Relaxed structures: Sc2S

In Sc2S, one S atom in 8 was replaced by N, Cl or Se. All runs used one cell of 24 atoms, in which the atoms and the lattice relaxed.

Sc2S (P63mc), relaxed in r2SCAN+D3(BJ)-ATM:
{"group": "P6_3mc", "cell": {"a": 3.521, "c": 11.397}, "sites": [["S", "2b", "1/3", "2/3", 0.1336], ["Sc", "2a", 0, 0, 0.4993], ["Sc", "2b", "1/3", "2/3", 0.7675]]}

Sc2S (P63mc), relaxed in HSE06:
{"group": "P6_3mc", "cell": {"a": 3.527, "c": 11.426}, "sites": [["S", "2b", "1/3", "2/3", 0.1334], ["Sc", "2a", 0, 0, 0.0001], ["Sc", "2b", "1/3", "2/3", 0.7669]]}

N substituting for S in Sc2S (P63mc), 1 in 8, relaxed in r2SCAN:
{"group": "P3m1", "cell": {"a": 7.062, "c": 11.233}, "sites": [["N", "1a", 0, 0, 0.8628], ["S", "1c", "2/3", "1/3", 0.362], ["S", "3d", 0.1674, 0.3348, 0.3678], ["S", "3d", 0.5007, 0.0014, 0.8689], ["Sc", "1a", 0, 0, 0.2311], ["Sc", "1b", "1/3", "2/3", 0.5046], ["Sc", "1b", "1/3", "2/3", 0.9968], ["Sc", "1c", "2/3", "1/3", 0.7348], ["Sc", "3d", 0.0049, 0.5024, 0.2312], ["Sc", "3d", 0.1501, 0.3003, 0.7452], ["Sc", "3d", 0.2913, 0.1457, 0.9874], ["Sc", "3d", 0.3363, 0.1682, 0.5011]]}

N substituting for S in Sc2S (P63mc), 1 in 8, relaxed in PBEsol:
{"group": "P3m1", "cell": {"a": 6.984, "c": 11.08}, "sites": [["N", "1a", 0, 0, 0.8637], ["S", "1c", "2/3", "1/3", 0.3636], ["S", "3d", 0.1678, 0.3355, 0.3671], ["S", "3d", 0.5005, 0.001, 0.8681], ["Sc", "1a", 0, 0, 0.2336], ["Sc", "1b", "1/3", "2/3", 0.5042], ["Sc", "1b", "1/3", "2/3", 0.9965], ["Sc", "1c", "2/3", "1/3", 0.7356], ["Sc", "3d", 0.0024, 0.5012, 0.232], ["Sc", "3d", 0.1503, 0.3005, 0.7458], ["Sc", "3d", 0.2944, 0.1472, 0.987], ["Sc", "3d", 0.3342, 0.1671, 0.4998]]}

N substituting for S in Sc2S (P63mc), 1 in 8, relaxed in r2SCAN+D3(BJ)-ATM:
{"group": "P3m1", "cell": {"a": 7.026, "c": 11.178}, "sites": [["N", "1a", 0, 0, 0.8629], ["S", "1c", "2/3", "1/3", 0.3618], ["S", "3d", 0.1675, 0.335, 0.3678], ["S", "3d", 0.5007, 0.0014, 0.8688], ["Sc", "1a", 0, 0, 0.2309], ["Sc", "1b", "1/3", "2/3", 0.5056], ["Sc", "1b", "1/3", "2/3", 0.9974], ["Sc", "1c", "2/3", "1/3", 0.7341], ["Sc", "3d", 0.0046, 0.5023, 0.2304], ["Sc", "3d", 0.1504, 0.3007, 0.7446], ["Sc", "3d", 0.292, 0.146, 0.988], ["Sc", "3d", 0.3367, 0.1683, 0.5016]]}

Cl substituting for S in Sc2S (P63mc), 1 in 8, relaxed in r2SCAN:
{"group": "P3m1", "cell": {"a": 7.058, "c": 11.514}, "sites": [["Cl", "1a", 0, 0, 0.8641], ["S", "1c", "2/3", "1/3", 0.3679], ["S", "3d", 0.0008, 0.5004, 0.8662], ["S", "3d", 0.1662, 0.3325, 0.3662], ["Sc", "1a", 0, 0, 0.2316], ["Sc", "1b", "1/3", "2/3", 0.0023], ["Sc", "1b", "1/3", "2/3", 0.4992], ["Sc", "1c", "2/3", "1/3", 0.7328], ["Sc", "3d", 0.1721, 0.3441, 0.7277], ["Sc", "3d", 0.3325, 0.1663, 0.5009], ["Sc", "3d", 0.3443, 0.1721, 0.0053], ["Sc", "3d", 0.5005, 0.0009, 0.2333]]}

Cl substituting for S in Sc2S (P63mc), 1 in 8, relaxed in PBEsol:
{"group": "P3m1", "cell": {"a": 6.991, "c": 11.301}, "sites": [["Cl", "1a", 0, 0, 0.8642], ["S", "1c", "2/3", "1/3", 0.3679], ["S", "3d", 0.0004, 0.5002, 0.8662], ["S", "3d", 0.1663, 0.3326, 0.3659], ["Sc", "1a", 0, 0, 0.2329], ["Sc", "1b", "1/3", "2/3", 0.0003], ["Sc", "1b", "1/3", "2/3", 0.4983], ["Sc", "1c", "2/3", "1/3", 0.7343], ["Sc", "3d", 0.1712, 0.3424, 0.7306], ["Sc", "3d", 0.332, 0.166, 0.5], ["Sc", "3d", 0.3416, 0.1708, 0.0026], ["Sc", "3d", 0.5006, 0.0012, 0.2342]]}

Cl substituting for S in Sc2S (P63mc), 1 in 8, relaxed in r2SCAN+D3(BJ)-ATM:
{"group": "P3m1", "cell": {"a": 7.021, "c": 11.459}, "sites": [["Cl", "1a", 0, 0, 0.8638], ["S", "1c", "2/3", "1/3", 0.3679], ["S", "3d", 0.0006, 0.5003, 0.8663], ["S", "3d", 0.1662, 0.3324, 0.3662], ["Sc", "1a", 0, 0, 0.2311], ["Sc", "1b", "1/3", "2/3", 0.0027], ["Sc", "1b", "1/3", "2/3", 0.4996], ["Sc", "1c", "2/3", "1/3", 0.7323], ["Sc", "3d", 0.1718, 0.3435, 0.7275], ["Sc", "3d", 0.3326, 0.1663, 0.5015], ["Sc", "3d", 0.3428, 0.1714, 0.0055], ["Sc", "3d", 0.5004, 0.0009, 0.2328]]}

Cl substituting for S in Sc2S (P63mc), 1 in 8, relaxed in HSE06:
{"group": "P3m1", "cell": {"a": 7.035, "c": 11.5}, "sites": [["Cl", "1a", 0, 0, 0.8639], ["S", "1c", "2/3", "1/3", 0.3671], ["S", "3d", 0.0014, 0.5007, 0.8662], ["S", "3d", 0.1661, 0.3321, 0.3668], ["Sc", "1a", 0, 0, 0.2317], ["Sc", "1b", "1/3", "2/3", 0.0037], ["Sc", "1b", "1/3", "2/3", 0.4988], ["Sc", "1c", "2/3", "1/3", 0.7326], ["Sc", "3d", 0.1728, 0.3455, 0.7271], ["Sc", "3d", 0.3343, 0.1671, 0.5001], ["Sc", "3d", 0.3465, 0.1732, 0.006], ["Sc", "3d", 0.5, 0, 0.2334]]}

Se substituting for S in Sc2S (P63mc), 1 in 8, relaxed in r2SCAN:
{"group": "P3m1", "cell": {"a": 7.111, "c": 11.487}, "sites": [["S", "1c", "2/3", "1/3", 0.367], ["S", "3d", 0.0009, 0.5005, 0.8648], ["S", "3d", 0.1664, 0.3328, 0.3663], ["Sc", "1a", 0, 0, 0.234], ["Sc", "1b", "1/3", "2/3", 0.001], ["Sc", "1b", "1/3", "2/3", 0.499], ["Sc", "1c", "2/3", "1/3", 0.7323], ["Sc", "3d", 0.1706, 0.3412, 0.7295], ["Sc", "3d", 0.333, 0.1665, 0.499], ["Sc", "3d", 0.3513, 0.1757, 0.0037], ["Sc", "3d", 0.5002, 0.0004, 0.2341], ["Se", "1a", 0, 0, 0.8715]]}

Se substituting for S in Sc2S (P63mc), 1 in 8, relaxed in PBEsol:
{"group": "P3m1", "cell": {"a": 7.039, "c": 11.304}, "sites": [["S", "1c", "2/3", "1/3", 0.367], ["S", "3d", 0.0006, 0.5003, 0.865], ["S", "3d", 0.1664, 0.3327, 0.3661], ["Sc", "1a", 0, 0, 0.2348], ["Sc", "1b", "1/3", "2/3", 0.4976], ["Sc", "1b", "1/3", "2/3", 0.9994], ["Sc", "1c", "2/3", "1/3", 0.7338], ["Sc", "3d", 0.1711, 0.3423, 0.7307], ["Sc", "3d", 0.333, 0.1665, 0.4981], ["Sc", "3d", 0.3498, 0.1749, 0.0027], ["Sc", "3d", 0.5002, 0.0004, 0.2355], ["Se", "1a", 0, 0, 0.8701]]}

Se substituting for S in Sc2S (P63mc), 1 in 8, relaxed in r2SCAN+D3(BJ)-ATM:
{"group": "P3m1", "cell": {"a": 7.074, "c": 11.435}, "sites": [["S", "1c", "2/3", "1/3", 0.3671], ["S", "3d", 0.0009, 0.5004, 0.8648], ["S", "3d", 0.1664, 0.3328, 0.3663], ["Sc", "1a", 0, 0, 0.2334], ["Sc", "1b", "1/3", "2/3", 0.0015], ["Sc", "1b", "1/3", "2/3", 0.4994], ["Sc", "1c", "2/3", "1/3", 0.7318], ["Sc", "3d", 0.1705, 0.341, 0.729], ["Sc", "3d", 0.3329, 0.1665, 0.4996], ["Sc", "3d", 0.3508, 0.1754, 0.0042], ["Sc", "3d", 0.5002, 0.0004, 0.2336], ["Se", "1a", 0, 0, 0.8712]]}

Se substituting for S in Sc2S (P63mc), 1 in 8, relaxed in HSE06:
{"group": "P3m1", "cell": {"a": 7.088, "c": 11.462}, "sites": [["S", "1c", "2/3", "1/3", 0.3665], ["S", "3d", 0.0012, 0.5006, 0.8643], ["S", "3d", 0.1664, 0.3327, 0.3668], ["Sc", "1a", 0, 0, 0.2345], ["Sc", "1b", "1/3", "2/3", 0.0014], ["Sc", "1b", "1/3", "2/3", 0.4996], ["Sc", "1c", "2/3", "1/3", 0.7317], ["Sc", "3d", 0.1705, 0.3411, 0.7296], ["Sc", "3d", 0.3336, 0.1668, 0.4981], ["Sc", "3d", 0.3545, 0.1772, 0.0038], ["Sc", "3d", 0.5001, 0.0002, 0.234], ["Se", "1a", 0, 0, 0.8736]]}
